Relaxed structures: Sr2Pt2Sn

In Sr2Pt2Sn, every Sn atom was replaced by Al, Cd or In. Each began in the structure of Sr2Pt2Sn, and the atoms and the lattice relaxed within its symmetry.

Sr2Pt2Sn (Immm), relaxed in PBEsol (our DFT code):
{"group": "Immm", "cell": {"a": 4.495, "b": 5.785, "c": 9.389}, "sites": [["Pt", "4g", 0, 0.2666, 0], ["Sn", "2b", 0, 0.5, 0.5], ["Sr", "4i", 0, 0, 0.3002]]}

Sr2Pt2Sn (Immm), relaxed in rev-vdW-DF2 (CP2K):
{"group": "Immm", "cell": {"a": 4.576, "b": 5.937, "c": 9.409}, "sites": [["Pt", "4g", 0, 0.272, 0], ["Sn", "2b", 0, 0.5, 0.5], ["Sr", "4i", 0, 0, 0.299]]}

Sr2Pt2Al (Immm), relaxed in r2SCAN (our DFT code):
{"group": "Immm", "cell": {"a": 4.212, "b": 5.857, "c": 9.688}, "sites": [["Al", "2b", 0, 0.5, 0.5], ["Pt", "4g", 0, 0.244, 0], ["Sr", "4i", 0, 0, 0.3074]]}

Sr2Pt2Al (Immm), relaxed in PBEsol (our DFT code):
{"group": "Immm", "cell": {"a": 4.204, "b": 5.755, "c": 9.577}, "sites": [["Al", "2b", 0, 0.5, 0.5], ["Pt", "4g", 0, 0.2494, 0], ["Sr", "4i", 0, 0, 0.305]]}

Sr2Pt2Al (Immm), relaxed in rev-vdW-DF2 (CP2K):
{"group": "Immm", "cell": {"a": 4.24, "b": 5.855, "c": 9.631}, "sites": [["Al", "2b", 0, 0.5, 0.5], ["Pt", "4g", 0, 0.248, 0], ["Sr", "4i", 0, 0, 0.3053]]}

Sr2Pt2Cd (Immm), relaxed in rev-vdW-DF2 (CP2K):
{"group": "Immm", "cell": {"a": 4.561, "b": 6.034, "c": 9.139}, "sites": [["Cd", "2b", 0, 0.5, 0.5], ["Pt", "4g", 0, 0.2756, 0], ["Sr", "4i", 0, 0, 0.2986]]}

Sr2Pt2In (Immm), relaxed in r2SCAN (our DFT code):
{"group": "Immm", "cell": {"a": 4.521, "b": 5.941, "c": 9.391}, "sites": [["In", "2b", 0, 0.5, 0.5], ["Pt", "4g", 0, 0.2655, 0], ["Sr", "4i", 0, 0, 0.3018]]}

Sr2Pt2In (Immm), relaxed in PBEsol (our DFT code):
{"group": "Immm", "cell": {"a": 4.501, "b": 5.864, "c": 9.274}, "sites": [["In", "2b", 0, 0.5, 0.5], ["Pt", "4g", 0, 0.2664, 0], ["Sr", "4i", 0, 0, 0.3011]]}

Sr2Pt2In (Immm), relaxed in rev-vdW-DF2 (CP2K):
{"group": "Immm", "cell": {"a": 4.552, "b": 5.986, "c": 9.327}, "sites": [["In", "2b", 0, 0.5, 0.5], ["Pt", "4g", 0, 0.2699, 0], ["Sr", "4i", 0, 0, 0.3005]]}

Sr2Pt2Al (Immm), held on the lattice of Sr2Pt2Sn, relaxed in r2SCAN (our DFT code):
{"group": "Immm", "cell": {"a": 4.516, "b": 5.855, "c": 9.494}, "sites": [["Al", "2b", 0, 0.5, 0.5], ["Pt", "4g", 0, 0.2388, 0], ["Sr", "4i", 0, 0, 0.3077]]}

Sr2Pt2Al (Immm), held on the lattice of Sr2Pt2Sn, relaxed in PBEsol (our DFT code):
{"group": "Immm", "cell": {"a": 4.495, "b": 5.785, "c": 9.389}, "sites": [["Al", "2b", 0, 0.5, 0.5], ["Pt", "4g", 0, 0.2432, 0], ["Sr", "4i", 0, 0, 0.3063]]}

Sr2Pt2Al (Immm), held on the lattice of Sr2Pt2Sn, relaxed in rev-vdW-DF2 (CP2K):
{"group": "Immm", "cell": {"a": 4.576, "b": 5.937, "c": 9.41}, "sites": [["Al", "2b", 0, 0.5, 0.5], ["Pt", "4g", 0, 0.2402, 0], ["Sr", "4i", 0, 0, 0.3069]]}
